Relaxed structures: Cu2In2Te3S

A uniaxial stress strained Cu2In2Te3S along [001]. Positive strain is tensile. Indices refer to the conventional cell of the ordered crystal (C2). The atoms and the rest of the lattice relaxed, so that the only stress is the imposed one.

Cu2In2Te3S (C2), +0.8% uniaxial strain along [001], relaxed in HSE06 (VASP):
{"group": "C2", "cell": {"a": 13.551, "b": 6.058, "c": 6.122, "beta": 116.48}, "sites": [["Cu", "4c", 0.1132, 0.1039, 0.3351], ["In", "4c", 0.1205, 0.6453, 0.8842], ["S", "2a", 0, 0.8914, 0], ["Te", "2b", 0, 0.352, 0.5], ["Te", "4c", 0.2495, 0.3791, 0.2826]]}

Cu2In2Te3S (C2), +0.8% uniaxial strain along [001], relaxed in PBEsol (VASP):
{"group": "C2", "cell": {"a": 13.422, "b": 5.981, "c": 6.067, "beta": 116.72}, "sites": [["Cu", "4c", 0.1129, 0.1032, 0.3346], ["In", "4c", 0.1203, 0.6466, 0.8839], ["S", "2a", 0, 0.9027, 0], ["Te", "2b", 0, 0.3413, 0.5], ["Te", "4c", 0.2492, 0.3782, 0.291]]}

Cu2In2Te3S (C2), +0.8% uniaxial strain along [001], relaxed in r2SCAN (VASP):
{"group": "C2", "cell": {"a": 13.529, "b": 6.031, "c": 6.116, "beta": 116.79}, "sites": [["Cu", "4c", 0.1132, 0.1035, 0.3352], ["In", "4c", 0.1202, 0.6465, 0.8843], ["S", "2a", 0, 0.8993, 0], ["Te", "2b", 0, 0.3451, 0.5], ["Te", "4c", 0.2493, 0.3778, 0.2871]]}

Cu2In2Te3S (C2), +1.6% uniaxial strain along [001], relaxed in HSE06 (VASP):
{"group": "C2", "cell": {"a": 13.541, "b": 6.041, "c": 6.17, "beta": 116.73}, "sites": [["Cu", "4c", 0.1133, 0.1038, 0.3353], ["In", "4c", 0.1204, 0.6453, 0.8841], ["S", "2a", 0, 0.8916, 0], ["Te", "2b", 0, 0.3518, 0.5], ["Te", "4c", 0.2495, 0.3792, 0.2819]]}

Cu2In2Te3S (C2), +1.6% uniaxial strain along [001], relaxed in PBEsol (VASP):
{"group": "C2", "cell": {"a": 13.411, "b": 5.962, "c": 6.115, "beta": 116.97}, "sites": [["Cu", "4c", 0.1129, 0.1031, 0.3346], ["In", "4c", 0.1203, 0.6466, 0.8838], ["S", "2a", 0, 0.9028, 0], ["Te", "2b", 0, 0.341, 0.5], ["Te", "4c", 0.2493, 0.3784, 0.2905]]}

Cu2In2Te3S (C2), +1.6% uniaxial strain along [001], relaxed in r2SCAN (VASP):
{"group": "C2", "cell": {"a": 13.519, "b": 6.013, "c": 6.165, "beta": 117.04}, "sites": [["Cu", "4c", 0.1132, 0.1034, 0.3356], ["In", "4c", 0.1201, 0.6466, 0.8842], ["S", "2a", 0, 0.8996, 0], ["Te", "2b", 0, 0.345, 0.5], ["Te", "4c", 0.2493, 0.3778, 0.2865]]}

Cu2In2Te3S (C2), +2.4% uniaxial strain along [001], relaxed in HSE06 (VASP):
{"group": "C2", "cell": {"a": 13.526, "b": 6.02, "c": 6.219, "beta": 116.98}, "sites": [["Cu", "4c", 0.1134, 0.1038, 0.3353], ["In", "4c", 0.1203, 0.6453, 0.8838], ["S", "2a", 0, 0.8918, 0], ["Te", "2b", 0, 0.3515, 0.5], ["Te", "4c", 0.2496, 0.3794, 0.2812]]}

Cu2In2Te3S (C2), +2.4% uniaxial strain along [001], relaxed in PBEsol (VASP):
{"group": "C2", "cell": {"a": 13.401, "b": 5.943, "c": 6.163, "beta": 117.21}, "sites": [["Cu", "4c", 0.1129, 0.1031, 0.3347], ["In", "4c", 0.1202, 0.6466, 0.8837], ["S", "2a", 0, 0.903, 0], ["Te", "2b", 0, 0.3408, 0.5], ["Te", "4c", 0.2494, 0.3784, 0.29]]}

Cu2In2Te3S (C2), +2.4% uniaxial strain along [001], relaxed in r2SCAN (VASP):
{"group": "C2", "cell": {"a": 13.51, "b": 5.995, "c": 6.213, "beta": 117.28}, "sites": [["Cu", "4c", 0.1133, 0.1032, 0.3359], ["In", "4c", 0.12, 0.6466, 0.8841], ["S", "2a", 0, 0.8998, 0], ["Te", "2b", 0, 0.3449, 0.5], ["Te", "4c", 0.2494, 0.3778, 0.2859]]}

Cu2In2Te3S (C2), +2.4% uniaxial strain along [001], other dimensions held, relaxed in HSE06 (VASP):
{"group": "C2", "cell": {"a": 13.608, "b": 6.067, "c": 6.219, "beta": 116.83}, "sites": [["Cu", "4c", 0.1134, 0.1038, 0.3354], ["In", "4c", 0.1203, 0.6452, 0.8842], ["S", "2a", 0, 0.8911, 0], ["Te", "2b", 0, 0.353, 0.5], ["Te", "4c", 0.2496, 0.3789, 0.2806]]}

Cu2In2Te3S (C2), +2.4% uniaxial strain along [001], other dimensions held, relaxed in PBEsol (VASP):
{"group": "C2", "cell": {"a": 13.5, "b": 6.0, "c": 6.163, "beta": 117.02}, "sites": [["Cu", "4c", 0.113, 0.1032, 0.3349], ["In", "4c", 0.1202, 0.6465, 0.884], ["S", "2a", 0, 0.903, 0], ["Te", "2b", 0, 0.3416, 0.5], ["Te", "4c", 0.2494, 0.3781, 0.2898]]}

Cu2In2Te3S (C2), +2.4% uniaxial strain along [001], other dimensions held, relaxed in r2SCAN (VASP):
{"group": "C2", "cell": {"a": 13.607, "b": 6.05, "c": 6.213, "beta": 117.08}, "sites": [["Cu", "4c", 0.1133, 0.1033, 0.3358], ["In", "4c", 0.1201, 0.6465, 0.8844], ["S", "2a", 0, 0.8994, 0], ["Te", "2b", 0, 0.3459, 0.5], ["Te", "4c", 0.2494, 0.3775, 0.2857]]}
